Relaxed structures: La2W2O9

In La2W2O9, one W atom in 4 (5-fold site) was replaced by K, Ba or Er. All runs used one cell of 26 atoms, in which the atoms and the lattice relaxed.

K substituting for W (5-fold site) in La2W2O9 (P-1), 1 in 4, spin-polarized, relaxed in r2SCAN:
26
Lattice="-7.3373 0.0244 -0.0255 -0.8686 -2.5712 -6.7633 -0.5933 -7.517 -0.0895" pbc="T T T"
O -5.905 -8.836 -6.223
O -2.583 -6.267 -6.129
O -6.551 -3.821 -5.981
O -1.317 -9.02 -5.482
W -3.441 -4.69 -5.323
La -7.492 -6.137 -5.142
La -3.771 -8.225 -5.033
W -6.551 -2.288 -5.003
O -4.715 -5.836 -4.71
O -4.262 -3.128 -4.523
O -1.916 -4.417 -4.413
O -6.28 -8.212 -4.23
O -1.831 -7.049 -3.424
O -6.809 -2.937 -3.322
O -2.305 -1.891 -2.92
O -7.342 -5.833 -2.625
O -4.192 -7.79 -2.507
O -3.662 -3.371 -2.333
K -5.025 -5.427 -1.95
W -2.376 -7.689 -1.847
La -1.172 -3.921 -1.748
La -5.424 -1.75 -1.613
O -0.393 -1.147 -1.2
O -2.503 -6.179 -0.861
O -6.409 -3.624 -0.65
O -2.826 -1.366 -0.203

K substituting for W (5-fold site) in La2W2O9 (P-1), 1 in 4, spin-polarized, relaxed in PBEsol:
26
Lattice="-7.2569 0.0423 -0.0324 -0.8591 -2.5327 -6.7345 -0.5684 -7.4486 -0.0748" pbc="T T T"
O -5.812 -8.698 -6.178
O -2.539 -6.189 -6.1
O -6.471 -3.776 -5.976
O -1.292 -8.919 -5.428
W -3.395 -4.62 -5.302
La -7.403 -6.062 -5.114
La -3.717 -8.117 -4.99
W -6.463 -2.245 -4.984
O -4.666 -5.761 -4.674
O -4.224 -3.05 -4.53
O -1.876 -4.341 -4.389
O -6.189 -8.095 -4.179
O -1.798 -6.945 -3.396
O -6.723 -2.897 -3.3
O -2.277 -1.861 -2.908
O -7.324 -5.768 -2.651
O -4.13 -7.692 -2.5
O -3.59 -3.352 -2.307
K -4.999 -5.389 -1.94
W -2.322 -7.617 -1.798
La -1.162 -3.905 -1.756
La -5.326 -1.76 -1.618
O -0.348 -1.137 -1.199
O -2.464 -6.112 -0.806
O -6.338 -3.6 -0.655
O -2.79 -1.341 -0.23

K substituting for W (5-fold site) in La2W2O9 (P-1), 1 in 4, spin-polarized, relaxed in r2SCAN+D3(BJ):
26
Lattice="-7.3081 0.0167 -0.0095 -0.8532 -2.5666 -6.7367 -0.5984 -7.4785 -0.0968" pbc="T T T"
O -5.882 -8.81 -6.211
O -2.565 -6.233 -6.108
O -6.514 -3.823 -5.95
O -1.321 -8.982 -5.48
W -3.42 -4.669 -5.297
La -7.444 -6.108 -5.111
La -3.754 -8.194 -5.024
W -6.52 -2.292 -4.974
O -4.696 -5.816 -4.688
O -4.247 -3.115 -4.483
O -1.895 -4.39 -4.389
O -6.258 -8.18 -4.217
O -1.82 -7.016 -3.422
O -6.781 -2.943 -3.296
O -2.285 -1.887 -2.903
O -7.305 -5.87 -2.571
O -4.179 -7.748 -2.512
O -3.64 -3.356 -2.308
K -5.004 -5.397 -1.95
W -2.369 -7.648 -1.844
La -1.161 -3.927 -1.742
La -5.4 -1.736 -1.602
O -0.395 -1.153 -1.172
O -2.502 -6.133 -0.865
O -6.375 -3.622 -0.636
O -2.834 -1.336 -0.194

Ba substituting for W (5-fold site) in La2W2O9 (P-1), 1 in 4, spin-polarized, relaxed in r2SCAN:
26
Lattice="-7.4497 -0.0645 -0.1742 -1.0559 -2.4713 -6.6519 -0.6974 -7.7882 0.11" pbc="T T T"
O -6.539 -3.191 -6.529
O -2.828 -6.447 -5.896
O -6.223 -8.469 -5.749
O -8.861 -9.026 -5.34
W -3.736 -4.646 -5.188
La -7.987 -6.504 -5.073
W -6.657 -2.123 -5.092
La -3.922 -8.308 -4.824
O -4.505 -3.041 -4.667
O -4.961 -5.806 -4.488
O -2.184 -4.434 -4.345
O -6.679 -8.474 -3.716
O -7.008 -3.148 -3.641
O -2.097 -7.103 -3.092
O -2.302 -1.87 -3.035
O -7.79 -5.753 -2.738
O -4.373 -8.203 -2.272
O -3.827 -4.065 -1.912
La -5.376 -2.156 -1.842
W -2.513 -8.099 -1.66
Ba -5.515 -6.021 -1.701
La -1.37 -3.702 -1.657
O -0.32 -1.225 -1.389
O -6.573 -3.789 -0.701
O -2.77 -6.817 -0.427
O -2.722 -1.79 -0.337

Ba substituting for W (5-fold site) in La2W2O9 (P-1), 1 in 4, spin-polarized, relaxed in PBEsol (doubtful: it relaxed to a cell whose proportions differ from the given one's by over 8%):
26
Lattice="-7.2469 -0.0518 -0.1886 -1.035 -2.4663 -6.6895 -0.665 -7.7024 0.0818" pbc="T T T"
O -6.436 -3.278 -6.529
O -6.06 -8.403 -5.91
O -2.741 -6.361 -5.944
O -8.637 -8.931 -5.34
W -3.609 -4.627 -5.262
La -7.705 -6.474 -5.101
W -6.461 -2.16 -5.13
La -3.85 -8.24 -4.855
O -4.38 -2.989 -4.784
O -4.876 -5.746 -4.558
O -2.086 -4.383 -4.375
O -6.366 -8.387 -3.859
O -6.794 -3.129 -3.633
O -2.013 -7.012 -3.133
O -2.332 -1.839 -3.01
O -7.638 -5.747 -2.777
O -4.275 -8.002 -2.284
La -5.162 -2.129 -1.894
Ba -5.38 -5.866 -1.792
O -3.776 -3.977 -1.815
W -2.41 -8.015 -1.657
La -1.429 -3.719 -1.726
O -7.497 -1.295 -1.628
O -6.432 -3.767 -0.737
O -2.589 -6.72 -0.43
O -2.623 -1.722 -0.376

Ba substituting for W (5-fold site) in La2W2O9 (P-1), 1 in 4, spin-polarized, relaxed in r2SCAN+D3(BJ):
26
Lattice="-7.4006 -0.0356 -0.1812 -1.0459 -2.4485 -6.6489 -0.663 -7.716 0.1055" pbc="T T T"
O -6.495 -3.192 -6.511
O -2.796 -6.361 -5.885
O -6.155 -8.373 -5.769
O -8.782 -8.93 -5.359
W -3.694 -4.588 -5.188
La -7.878 -6.392 -5.077
W -6.613 -2.097 -5.095
La -3.873 -8.234 -4.818
O -4.464 -2.973 -4.666
O -4.943 -5.729 -4.498
O -2.151 -4.365 -4.335
O -6.6 -8.359 -3.735
O -6.959 -3.11 -3.635
O -2.055 -7.031 -3.123
O -2.283 -1.858 -3.018
O -7.749 -5.708 -2.718
O -4.309 -8.107 -2.278
O -3.801 -4.036 -1.935
La -5.325 -2.128 -1.864
W -2.451 -8.002 -1.664
Ba -5.489 -5.969 -1.708
La -1.36 -3.688 -1.646
O -0.288 -1.188 -1.39
O -6.521 -3.747 -0.712
O -2.705 -6.699 -0.455
O -2.687 -1.738 -0.338
